Relaxed structures: PbZnSSe

In PbZnSSe, one Pb atom in 8 (4-fold site) was replaced by In, Sb or Bi. All runs used one cell of 32 atoms, in which the atoms and the lattice relaxed.

PbZnSSe (P3m1), relaxed in PBE+D3(BJ) (VASP):
{"group": "P3m1", "cell": {"a": 3.921, "c": 15.174}, "sites": [["Pb", "1b", "1/3", "2/3", 0.4416], ["Pb", "1c", "2/3", "1/3", 0.0597], ["S", "1a", 0, 0, 0.867], ["S", "1c", "2/3", "1/3", 0.6636], ["Se", "1a", 0, 0, 0.1688], ["Se", "1c", "2/3", "1/3", 0.3374], ["Zn", "1b", "1/3", "2/3", 0.6318], ["Zn", "1c", "2/3", "1/3", 0.83]]}

In substituting for Pb (4-fold site) in PbZnSSe (P3m1), 1 in 8, spin-polarized, relaxed in PBE+D3(BJ) (VASP):
{"group": "P3m1", "cell": {"a": 7.8, "c": 15.169}, "sites": [["In", "1a", 0, 0, 0.5661], ["Pb", "1c", "2/3", "1/3", 0.9426], ["Pb", "3d", 0.0026, 0.5013, 0.555], ["Pb", "3d", 0.166, 0.3321, 0.9441], ["S", "1b", "1/3", "2/3", 0.1297], ["S", "1c", "2/3", "1/3", 0.3344], ["S", "3d", 0.1632, 0.3264, 0.3329], ["S", "3d", 0.3338, 0.1669, 0.128], ["Se", "1b", "1/3", "2/3", 0.8369], ["Se", "1c", "2/3", "1/3", 0.6589], ["Se", "3d", 0.1674, 0.3348, 0.6605], ["Se", "3d", 0.3327, 0.1664, 0.8342], ["Zn", "1a", 0, 0, 0.3956], ["Zn", "1c", "2/3", "1/3", 0.1707], ["Zn", "3d", 0.006, 0.503, 0.362], ["Zn", "3d", 0.1659, 0.3319, 0.1717]]}

Sb substituting for Pb (4-fold site) in PbZnSSe (P3m1), 1 in 8, spin-polarized, relaxed in PBE+D3(BJ) (VASP):
{"group": "P3m1", "cell": {"a": 7.819, "c": 15.082}, "sites": [["Pb", "1c", "2/3", "1/3", 0.9424], ["Pb", "3d", 0.1715, 0.3431, 0.9391], ["Pb", "3d", 0.5028, 0.0056, 0.5555], ["S", "1b", "1/3", "2/3", 0.1377], ["S", "1c", "2/3", "1/3", 0.3334], ["S", "3d", 0.1635, 0.327, 0.3373], ["S", "3d", 0.332, 0.166, 0.1289], ["Sb", "1a", 0, 0, 0.5732], ["Se", "1b", "1/3", "2/3", 0.8175], ["Se", "1c", "2/3", "1/3", 0.664], ["Se", "3d", 0.1686, 0.3371, 0.6644], ["Se", "3d", 0.3317, 0.1658, 0.8326], ["Zn", "1a", 0, 0, 0.389], ["Zn", "1c", "2/3", "1/3", 0.1673], ["Zn", "3d", 0.0027, 0.5013, 0.3627], ["Zn", "3d", 0.1651, 0.3301, 0.1713]]}

Bi substituting for Pb (4-fold site) in PbZnSSe (P3m1), 1 in 8, spin-polarized, relaxed in PBE+D3(BJ) (VASP):
{"group": "P3m1", "cell": {"a": 7.849, "c": 15.172}, "sites": [["Bi", "1a", 0, 0, 0.579], ["Pb", "1c", "2/3", "1/3", 0.9401], ["Pb", "3d", 0.0007, 0.5004, 0.5537], ["Pb", "3d", 0.1672, 0.3344, 0.941], ["S", "1b", "1/3", "2/3", 0.1354], ["S", "1c", "2/3", "1/3", 0.3353], ["S", "3d", 0.1638, 0.3276, 0.3353], ["S", "3d", 0.3332, 0.1666, 0.1305], ["Se", "1b", "1/3", "2/3", 0.8294], ["Se", "1c", "2/3", "1/3", 0.6586], ["Se", "3d", 0.1775, 0.355, 0.6661], ["Se", "3d", 0.3318, 0.1659, 0.8319], ["Zn", "1a", 0, 0, 0.3875], ["Zn", "1c", "2/3", "1/3", 0.168], ["Zn", "3d", 0.0042, 0.5021, 0.3602], ["Zn", "3d", 0.1655, 0.331, 0.1703]]}
